Relaxed structures: Ga4AlP5

Biaxial strain was applied to Ga4AlP5 in the (001) plane. Positive strain is tensile. The atoms and the rest of the lattice relaxed, so that the only stress is the imposed one.

Ga4AlP5 (Imm2), -1.2% biaxial strain in the (001) plane, relaxed in PBE (VASP):
{"group": "Imm2", "cell": {"a": 3.848, "b": 19.232, "c": 5.558}, "sites": [["Al", "2b", 0, 0.5, 0.9995], ["Ga", "4d", 0, 0.1001, 0], ["Ga", "4d", 0, 0.3, 0.0001], ["P", "2a", 0, 0, 0.2508], ["P", "4d", 0, 0.2, 0.2501], ["P", "4d", 0, 0.4002, 0.2497]]}

Ga4AlP5 (Imm2), -2.4% biaxial strain in the (001) plane, relaxed in PBE (VASP):
{"group": "Imm2", "cell": {"a": 3.802, "b": 18.998, "c": 5.614}, "sites": [["Al", "2b", 0, 0.5, 0.0005], ["Ga", "4d", 0, 0.1001, 0], ["Ga", "4d", 0, 0.3, 0.9999], ["P", "2a", 0, 0, 0.7496], ["P", "4d", 0, 0.2, 0.7499], ["P", "4d", 0, 0.4002, 0.7502]]}

Ga4AlP5 (Imm2), -3.6% biaxial strain in the (001) plane, relaxed in PBE (VASP):
{"group": "Imm2", "cell": {"a": 3.755, "b": 18.765, "c": 5.67}, "sites": [["Al", "2b", 0, 0.5, 0.9994], ["Ga", "4d", 0, 0.1001, 0], ["Ga", "4d", 0, 0.3, 0.0002], ["P", "2a", 0, 0, 0.2501], ["P", "4d", 0, 0.2, 0.2501], ["P", "4d", 0, 0.4002, 0.25]]}

Ga4AlP5 (Imm2), -3.6% biaxial strain in the (001) plane, other dimensions held, relaxed in PBE (VASP):
{"group": "Imm2", "cell": {"a": 3.755, "b": 18.765, "c": 5.501}, "sites": [["Al", "2b", 0, 0.5, 0.9995], ["Ga", "4d", 0, 0.1002, 0], ["Ga", "4d", 0, 0.3, 0.0001], ["P", "2a", 0, 0, 0.2502], ["P", "4d", 0, 0.2, 0.2502], ["P", "4d", 0, 0.4001, 0.2499]]}
